Relaxed structures: BaLa2O4

In BaLa2O4, every La atom was replaced by Y, Lu or Bi. Each began in the structure of BaLa2O4, and the atoms and the lattice relaxed within its symmetry.

BaLa2O4 (Cmcm), relaxed in HSE12s:
{"group": "Cmcm", "cell": {"a": 3.612, "b": 11.975, "c": 11.771}, "sites": [["Ba", "4c", 0, 0.1124, 0.75], ["La", "8f", 0, 0.3673, 0.573], ["O", "4a", 0, 0, 0], ["O", "4c", 0, 0.4586, 0.75], ["O", "8f", 0, 0.2621, 0.1049]]}

BaY2O4 (Cmcm), relaxed in HSE06:
{"group": "Cmcm", "cell": {"a": 3.422, "b": 11.291, "c": 11.385}, "sites": [["Ba", "4c", 0, 0.1118, 0.75], ["O", "4a", 0, 0, 0], ["O", "4c", 0, 0.4405, 0.75], ["O", "8f", 0, 0.2609, 0.102], ["Y", "8f", 0, 0.3654, 0.5708]]}

BaY2O4 (Cmcm), relaxed in HSE12s:
{"group": "Cmcm", "cell": {"a": 3.411, "b": 11.257, "c": 11.354}, "sites": [["Ba", "4c", 0, 0.1123, 0.75], ["O", "4a", 0, 0, 0], ["O", "4c", 0, 0.4405, 0.75], ["O", "8f", 0, 0.261, 0.1018], ["Y", "8f", 0, 0.3656, 0.5709]]}

BaLu2O4 (Cmcm), relaxed in HSE06:
{"group": "Cmcm", "cell": {"a": 3.367, "b": 11.107, "c": 11.29}, "sites": [["Ba", "4c", 0, 0.1119, 0.75], ["Lu", "8f", 0, 0.3652, 0.5705], ["O", "4a", 0, 0, 0], ["O", "4c", 0, 0.4354, 0.75], ["O", "8f", 0, 0.2605, 0.1012]]}

BaLu2O4 (Cmcm), relaxed in HSE12s:
{"group": "Cmcm", "cell": {"a": 3.358, "b": 11.081, "c": 11.263}, "sites": [["Ba", "4c", 0, 0.1124, 0.75], ["Lu", "8f", 0, 0.3654, 0.5705], ["O", "4a", 0, 0, 0], ["O", "4c", 0, 0.4356, 0.75], ["O", "8f", 0, 0.2606, 0.101]]}

BaBi2O4 (Cmcm), unstable to distortion according to a learned potential, relaxed in HSE06:
{"group": "Cmcm", "cell": {"a": 3.531, "b": 11.766, "c": 11.635}, "sites": [["Ba", "4c", 0, 0.114, 0.75], ["Bi", "8f", 0, 0.3679, 0.5739], ["O", "4a", 0, 0, 0], ["O", "4c", 0, 0.4472, 0.75], ["O", "8f", 0, 0.2594, 0.112]]}

BaBi2O4 (Cmcm), unstable to distortion according to a learned potential, relaxed in HSE12s:
{"group": "Cmcm", "cell": {"a": 3.516, "b": 11.75, "c": 11.575}, "sites": [["Ba", "4c", 0, 0.1144, 0.75], ["Bi", "8f", 0, 0.3681, 0.5742], ["O", "4a", 0, 0, 0], ["O", "4c", 0, 0.4466, 0.75], ["O", "8f", 0, 0.2581, 0.1124]]}

BaY2O4 (Cmcm), held on the lattice of BaLa2O4, relaxed in HSE06:
{"group": "Cmcm", "cell": {"a": 3.623, "b": 12.003, "c": 11.787}, "sites": [["Ba", "4c", 0, 0.0937, 0.75], ["O", "4a", 0, 0, 0], ["O", "4c", 0, 0.4389, 0.75], ["O", "8f", 0, 0.2551, 0.0959], ["Y", "8f", 0, 0.3595, 0.5697]]}

BaY2O4 (Cmcm), held on the lattice of BaLa2O4, relaxed in HSE12s:
{"group": "Cmcm", "cell": {"a": 3.612, "b": 11.975, "c": 11.77}, "sites": [["Ba", "4c", 0, 0.0944, 0.75], ["O", "4a", 0, 0, 0], ["O", "4c", 0, 0.4389, 0.75], ["O", "8f", 0, 0.2553, 0.0958], ["Y", "8f", 0, 0.3597, 0.5698]]}
